Cubic Nb3TiO8 from first principles

This crystal was modelled from Hf3ZrO8 (P-42m; itself made from HfO2 by substitution) by replacing Zr by Ti, then replacing Hf by Nb.

The geometry is from PBEsol (VASP, 520 eV cutoff) under symmetry constraints. Values from the machine-learned potential MACE-MPA-0 follow a separate relaxation.

Computing times, on virtual CPUs of a shared server
Method | k-points | One run
PBEsol (VASP) | 6×6×6 | 2.3 min on 1 CPU
rSCAN (VASP) | 6×6×6 | 7.4 min on 1 CPU
MACE-MPA-0 | n/a | under 1 s on 1 CPU
One run is the wall time to compute the 12-atom cell from scratch, at fixed geometry with those k-points, plus any analysis of its bands, orbitals and charges, which differs between methods.

Cubic, P-43m (No. 215), with a = 4.962 Å
O 4e (0.300, 0.300, 0.300), 4e (0.215, 0.215, 0.785)
Ti 1a (0, 0, 0)
Nb 3c (0, 1/2, 1/2)

Ti has 4 O at 1.85 Å; Nb has 8 O at 2.05 to 2.26 Å.

Property | Method and value
Formation energy (eV/atom) | PBEsol gives −2.671, MACE-MPA-0 gives −2.625
Volume per atom (Å³) | PBEsol gives 10.18, MACE-MPA-0 gives 10.79
Highest TO phonon at Γ (cm⁻¹) | PBEsol gives 712, MACE-MPA-0 gives 616

It has no band gap in PBEsol.

At 0 K, PBEsol finds it unstable, with imaginary vibration at the zone centre (down to 59i cm⁻¹).